Relaxed structures: FePd5

In FePd5, every Fe atom was replaced by Ni or Ru. Each began in the structure of FePd5, and the atoms and the lattice relaxed within its symmetry.

FePd5 (P-62m), spin-polarized, relaxed in PBEsol (our DFT code) (doubtful: two programs disagree under PBEsol):
{"group": "P-62m", "cell": {"a": 4.718, "c": 4.426}, "sites": [["Fe", "1a", 0, 0, 0], ["Pd", "2c", "1/3", "2/3", 0], ["Pd", "3g", 0, 0.6712, 0.5]]}

FePd5 (P-62m), spin-polarized, relaxed in N12 (VASP):
{"group": "P-62m", "cell": {"a": 4.743, "c": 4.438}, "sites": [["Fe", "1a", 0, 0, 0], ["Pd", "2c", "1/3", "2/3", 0], ["Pd", "3g", 0, 0.6725, 0.5]]}

FePd5 (P-62m), spin-polarized, relaxed in HSE06 (our DFT code):
{"group": "P-62m", "cell": {"a": 4.762, "c": 4.485}, "sites": [["Fe", "1a", 0, 0, 0], ["Pd", "2c", "1/3", "2/3", 0], ["Pd", "3g", 0, 0.6721, 0.5]]}

RuPd5 (P-62m), relaxed in N12 (VASP):
{"group": "P-62m", "cell": {"a": 4.739, "c": 4.496}, "sites": [["Pd", "2c", "1/3", "2/3", 0], ["Pd", "3g", 0, 0.673, 0.5], ["Ru", "1a", 0, 0, 0]]}

RuPd5 (P-62m), relaxed in HSE06 (our DFT code):
{"group": "P-62m", "cell": {"a": 4.722, "c": 4.529}, "sites": [["Pd", "2c", "1/3", "2/3", 0], ["Pd", "3g", 0, 0.6751, 0.5], ["Ru", "1a", 0, 0, 0]]}
